Relaxed structures: LaNi3Cu2

Biaxial strain was applied to LaNi3Cu2 in the (0001) plane. Positive strain is tensile. Indices refer to the conventional cell of the ordered crystal (P6/mmm). The atoms and the rest of the lattice relaxed, so that the only stress is the imposed one.

LaNi3Cu2 (P6/mmm), relaxed in r2SCAN+SOC (our DFT code):
{"group": "P6/mmm", "cell": {"a": 5.049, "c": 3.927}, "sites": [["Cu", "2c", "1/3", "2/3", 0], ["La", "1a", 0, 0, 0], ["Ni", "3g", 0, 0.5, 0.5]]}

LaNi3Cu2 (P6/mmm), relaxed in HISS (our DFT code):
{"group": "P6/mmm", "cell": {"a": 5.073, "c": 3.928}, "sites": [["Cu", "2c", "1/3", "2/3", 0], ["La", "1a", 0, 0, 0], ["Ni", "3g", 0, 0.5, 0.5]]}

LaNi3Cu2 (P6/mmm), relaxed in optB88-vdW (CP2K):
{"group": "P6/mmm", "cell": {"a": 5.117, "c": 3.99}, "sites": [["Cu", "2c", "1/3", "2/3", 0], ["La", "1a", 0, 0, 0], ["Ni", "3g", 0, 0.5, 0.5]]}

LaNi3Cu2 (P6/mmm), -2.4% biaxial strain in the (0001) plane, relaxed in r2SCAN (our DFT code):
{"group": "P6/mmm", "cell": {"a": 4.928, "c": 3.992}, "sites": [["Cu", "2c", "1/3", "2/3", 0], ["La", "1a", 0, 0, 0], ["Ni", "3g", 0, 0.5, 0.5]]}

LaNi3Cu2 (P6/mmm), -2.4% biaxial strain in the (0001) plane, relaxed in PBEsol (our DFT code):
{"group": "P6/mmm", "cell": {"a": 4.89, "c": 3.971}, "sites": [["Cu", "2c", "1/3", "2/3", 0], ["La", "1a", 0, 0, 0], ["Ni", "3g", 0, 0.5, 0.5]]}

LaNi3Cu2 (P6/mmm), -2.4% biaxial strain in the (0001) plane, relaxed in r2SCAN+SOC (our DFT code):
{"group": "P6/mmm", "cell": {"a": 4.928, "c": 3.993}, "sites": [["Cu", "2c", "1/3", "2/3", 0], ["La", "1a", 0, 0, 0], ["Ni", "3g", 0, 0.5, 0.5]]}

LaNi3Cu2 (P6/mmm), -2.4% biaxial strain in the (0001) plane, relaxed in HISS (our DFT code):
{"group": "P6/mmm", "cell": {"a": 4.951, "c": 3.982}, "sites": [["Cu", "2c", "1/3", "2/3", 0], ["La", "1a", 0, 0, 0], ["Ni", "3g", 0, 0.5, 0.5]]}

LaNi3Cu2 (P6/mmm), -2.4% biaxial strain in the (0001) plane, relaxed in HSE06 (our DFT code):
{"group": "P6/mmm", "cell": {"a": 4.955, "c": 3.995}, "sites": [["Cu", "2c", "1/3", "2/3", 0], ["La", "1a", 0, 0, 0], ["Ni", "3g", 0, 0.5, 0.5]]}

LaNi3Cu2 (P6/mmm), -2.4% biaxial strain in the (0001) plane, relaxed in optB88-vdW (CP2K):
{"group": "P6/mmm", "cell": {"a": 4.994, "c": 4.057}, "sites": [["Cu", "2c", "1/3", "2/3", 0], ["La", "1a", 0, 0, 0], ["Ni", "3g", 0, 0.5, 0.5]]}

LaNi3Cu2 (P6/mmm), -1.2% biaxial strain in the (0001) plane, relaxed in r2SCAN (our DFT code):
{"group": "P6/mmm", "cell": {"a": 4.988, "c": 3.959}, "sites": [["Cu", "2c", "1/3", "2/3", 0], ["La", "1a", 0, 0, 0], ["Ni", "3g", 0, 0.5, 0.5]]}

LaNi3Cu2 (P6/mmm), -1.2% biaxial strain in the (0001) plane, relaxed in PBEsol (our DFT code):
{"group": "P6/mmm", "cell": {"a": 4.95, "c": 3.939}, "sites": [["Cu", "2c", "1/3", "2/3", 0], ["La", "1a", 0, 0, 0], ["Ni", "3g", 0, 0.5, 0.5]]}

LaNi3Cu2 (P6/mmm), -1.2% biaxial strain in the (0001) plane, relaxed in r2SCAN+SOC (our DFT code):
{"group": "P6/mmm", "cell": {"a": 4.988, "c": 3.96}, "sites": [["Cu", "2c", "1/3", "2/3", 0], ["La", "1a", 0, 0, 0], ["Ni", "3g", 0, 0.5, 0.5]]}

LaNi3Cu2 (P6/mmm), -1.2% biaxial strain in the (0001) plane, relaxed in HISS (our DFT code):
{"group": "P6/mmm", "cell": {"a": 5.012, "c": 3.955}, "sites": [["Cu", "2c", "1/3", "2/3", 0], ["La", "1a", 0, 0, 0], ["Ni", "3g", 0, 0.5, 0.5]]}

LaNi3Cu2 (P6/mmm), -1.2% biaxial strain in the (0001) plane, relaxed in HSE06 (our DFT code):
{"group": "P6/mmm", "cell": {"a": 5.016, "c": 3.968}, "sites": [["Cu", "2c", "1/3", "2/3", 0], ["La", "1a", 0, 0, 0], ["Ni", "3g", 0, 0.5, 0.5]]}

LaNi3Cu2 (P6/mmm), -1.2% biaxial strain in the (0001) plane, relaxed in optB88-vdW (CP2K):
{"group": "P6/mmm", "cell": {"a": 5.055, "c": 4.023}, "sites": [["Cu", "2c", "1/3", "2/3", 0], ["La", "1a", 0, 0, 0], ["Ni", "3g", 0, 0.5, 0.5]]}

LaNi3Cu2 (P6/mmm), +1.2% biaxial strain in the (0001) plane, relaxed in r2SCAN (our DFT code):
{"group": "P6/mmm", "cell": {"a": 5.11, "c": 3.895}, "sites": [["Cu", "2c", "1/3", "2/3", 0], ["La", "1a", 0, 0, 0], ["Ni", "3g", 0, 0.5, 0.5]]}

LaNi3Cu2 (P6/mmm), +1.2% biaxial strain in the (0001) plane, relaxed in PBEsol (our DFT code):
{"group": "P6/mmm", "cell": {"a": 5.07, "c": 3.877}, "sites": [["Cu", "2c", "1/3", "2/3", 0], ["La", "1a", 0, 0, 0], ["Ni", "3g", 0, 0.5, 0.5]]}

LaNi3Cu2 (P6/mmm), +1.2% biaxial strain in the (0001) plane, relaxed in r2SCAN+SOC (our DFT code):
{"group": "P6/mmm", "cell": {"a": 5.11, "c": 3.895}, "sites": [["Cu", "2c", "1/3", "2/3", 0], ["La", "1a", 0, 0, 0], ["Ni", "3g", 0, 0.5, 0.5]]}

LaNi3Cu2 (P6/mmm), +1.2% biaxial strain in the (0001) plane, relaxed in HISS (our DFT code):
{"group": "P6/mmm", "cell": {"a": 5.134, "c": 3.9}, "sites": [["Cu", "2c", "1/3", "2/3", 0], ["La", "1a", 0, 0, 0], ["Ni", "3g", 0, 0.5, 0.5]]}

LaNi3Cu2 (P6/mmm), +1.2% biaxial strain in the (0001) plane, relaxed in HSE06 (our DFT code):
{"group": "P6/mmm", "cell": {"a": 5.138, "c": 3.911}, "sites": [["Cu", "2c", "1/3", "2/3", 0], ["La", "1a", 0, 0, 0], ["Ni", "3g", 0, 0.5, 0.5]]}

LaNi3Cu2 (P6/mmm), +1.2% biaxial strain in the (0001) plane, relaxed in optB88-vdW (CP2K):
{"group": "P6/mmm", "cell": {"a": 5.178, "c": 3.957}, "sites": [["Cu", "2c", "1/3", "2/3", 0], ["La", "1a", 0, 0, 0], ["Ni", "3g", 0, 0.5, 0.5]]}

LaNi3Cu2 (P6/mmm), +2.4% biaxial strain in the (0001) plane, relaxed in r2SCAN (our DFT code):
{"group": "P6/mmm", "cell": {"a": 5.17, "c": 3.863}, "sites": [["Cu", "2c", "1/3", "2/3", 0], ["La", "1a", 0, 0, 0], ["Ni", "3g", 0, 0.5, 0.5]]}

LaNi3Cu2 (P6/mmm), +2.4% biaxial strain in the (0001) plane, relaxed in PBEsol (our DFT code):
{"group": "P6/mmm", "cell": {"a": 5.13, "c": 3.846}, "sites": [["Cu", "2c", "1/3", "2/3", 0], ["La", "1a", 0, 0, 0], ["Ni", "3g", 0, 0.5, 0.5]]}

LaNi3Cu2 (P6/mmm), +2.4% biaxial strain in the (0001) plane, relaxed in r2SCAN+SOC (our DFT code):
{"group": "P6/mmm", "cell": {"a": 5.17, "c": 3.863}, "sites": [["Cu", "2c", "1/3", "2/3", 0], ["La", "1a", 0, 0, 0], ["Ni", "3g", 0, 0.5, 0.5]]}

LaNi3Cu2 (P6/mmm), +2.4% biaxial strain in the (0001) plane, relaxed in HISS (our DFT code):
{"group": "P6/mmm", "cell": {"a": 5.195, "c": 3.87}, "sites": [["Cu", "2c", "1/3", "2/3", 0], ["La", "1a", 0, 0, 0], ["Ni", "3g", 0, 0.5, 0.5]]}

LaNi3Cu2 (P6/mmm), +2.4% biaxial strain in the (0001) plane, relaxed in HSE06 (our DFT code):
{"group": "P6/mmm", "cell": {"a": 5.199, "c": 3.881}, "sites": [["Cu", "2c", "1/3", "2/3", 0], ["La", "1a", 0, 0, 0], ["Ni", "3g", 0, 0.5, 0.5]]}

LaNi3Cu2 (P6/mmm), +2.4% biaxial strain in the (0001) plane, relaxed in optB88-vdW (CP2K):
{"group": "P6/mmm", "cell": {"a": 5.24, "c": 3.924}, "sites": [["Cu", "2c", "1/3", "2/3", 0], ["La", "1a", 0, 0, 0], ["Ni", "3g", 0, 0.5, 0.5]]}

LaNi3Cu2 (P6/mmm), +2.4% biaxial strain in the (0001) plane, other dimensions held, relaxed in r2SCAN (our DFT code):
{"group": "P6/mmm", "cell": {"a": 5.17, "c": 3.927}, "sites": [["Cu", "2c", "1/3", "2/3", 0], ["La", "1a", 0, 0, 0], ["Ni", "3g", 0, 0.5, 0.5]]}

LaNi3Cu2 (P6/mmm), +2.4% biaxial strain in the (0001) plane, other dimensions held, relaxed in PBEsol (our DFT code):
{"group": "P6/mmm", "cell": {"a": 5.13, "c": 3.908}, "sites": [["Cu", "2c", "1/3", "2/3", 0], ["La", "1a", 0, 0, 0], ["Ni", "3g", 0, 0.5, 0.5]]}

LaNi3Cu2 (P6/mmm), +2.4% biaxial strain in the (0001) plane, other dimensions held, relaxed in r2SCAN+SOC (our DFT code):
{"group": "P6/mmm", "cell": {"a": 5.17, "c": 3.927}, "sites": [["Cu", "2c", "1/3", "2/3", 0], ["La", "1a", 0, 0, 0], ["Ni", "3g", 0, 0.5, 0.5]]}

LaNi3Cu2 (P6/mmm), +2.4% biaxial strain in the (0001) plane, other dimensions held, relaxed in HISS (our DFT code):
{"group": "P6/mmm", "cell": {"a": 5.195, "c": 3.928}, "sites": [["Cu", "2c", "1/3", "2/3", 0], ["La", "1a", 0, 0, 0], ["Ni", "3g", 0, 0.5, 0.5]]}

LaNi3Cu2 (P6/mmm), +2.4% biaxial strain in the (0001) plane, other dimensions held, relaxed in HSE06 (our DFT code):
{"group": "P6/mmm", "cell": {"a": 5.199, "c": 3.94}, "sites": [["Cu", "2c", "1/3", "2/3", 0], ["La", "1a", 0, 0, 0], ["Ni", "3g", 0, 0.5, 0.5]]}

LaNi3Cu2 (P6/mmm), +2.4% biaxial strain in the (0001) plane, other dimensions held, relaxed in optB88-vdW (CP2K):
{"group": "P6/mmm", "cell": {"a": 5.24, "c": 3.99}, "sites": [["Cu", "2c", "1/3", "2/3", 0], ["La", "1a", 0, 0, 0], ["Ni", "3g", 0, 0.5, 0.5]]}
